Relaxed structures: MnFe5Ga4

In MnFe5Ga4, every Ga atom was replaced by Cd or In. Each began in the structure of MnFe5Ga4, and the atoms and the lattice relaxed within its symmetry.

MnFe5Ga4 (P4/mmm), spin-polarized, relaxed in LDA (our DFT code):
{"group": "P4/mmm", "cell": {"a": 2.795, "c": 14.086}, "sites": [["Fe", "1d", 0.5, 0.5, 0.5], ["Fe", "2h", 0.5, 0.5, 0.0931], ["Fe", "2h", 0.5, 0.5, 0.2973], ["Ga", "2g", 0, 0, 0.1964], ["Ga", "2g", 0, 0, 0.3988], ["Mn", "1a", 0, 0, 0]]}

MnFe5Cd4 (P4/mmm), spin-polarized, unstable to distortion according to a learned potential, relaxed in LDA (our DFT code):
{"group": "P4/mmm", "cell": {"a": 2.662, "c": 19.014}, "sites": [["Cd", "2g", 0, 0, 0.1812], ["Cd", "2g", 0, 0, 0.3936], ["Fe", "1d", 0.5, 0.5, 0.5], ["Fe", "2h", 0.5, 0.5, 0.0754], ["Fe", "2h", 0.5, 0.5, 0.2874], ["Mn", "1a", 0, 0, 0]]}

MnFe5In4 (P4/mmm), spin-polarized, unstable to distortion according to a learned potential, relaxed in LDA (our DFT code):
{"group": "P4/mmm", "cell": {"a": 2.991, "c": 15.425}, "sites": [["Fe", "1d", 0.5, 0.5, 0.5], ["Fe", "2h", 0.5, 0.5, 0.0749], ["Fe", "2h", 0.5, 0.5, 0.2896], ["In", "2g", 0, 0, 0.1831], ["In", "2g", 0, 0, 0.3946], ["Mn", "1a", 0, 0, 0]]}

MnFe5Cd4 (P4/mmm), held on the lattice of MnFe5Ga4, spin-polarized, relaxed in PBEsol (VASP):
{"group": "P4/mmm", "cell": {"a": 2.831, "c": 14.243}, "sites": [["Cd", "2g", 0, 0, 0.1866], ["Cd", "2g", 0, 0, 0.3962], ["Fe", "1d", 0.5, 0.5, 0.5], ["Fe", "2h", 0.5, 0.5, 0.079], ["Fe", "2h", 0.5, 0.5, 0.2922], ["Mn", "1a", 0, 0, 0]]}

MnFe5Cd4 (P4/mmm), held on the lattice of MnFe5Ga4, spin-polarized, relaxed in LDA (our DFT code):
{"group": "P4/mmm", "cell": {"a": 2.796, "c": 14.079}, "sites": [["Cd", "2g", 0, 0, 0.1878], ["Cd", "2g", 0, 0, 0.3965], ["Fe", "1d", 0.5, 0.5, 0.5], ["Fe", "2h", 0.5, 0.5, 0.0803], ["Fe", "2h", 0.5, 0.5, 0.293], ["Mn", "1a", 0, 0, 0]]}
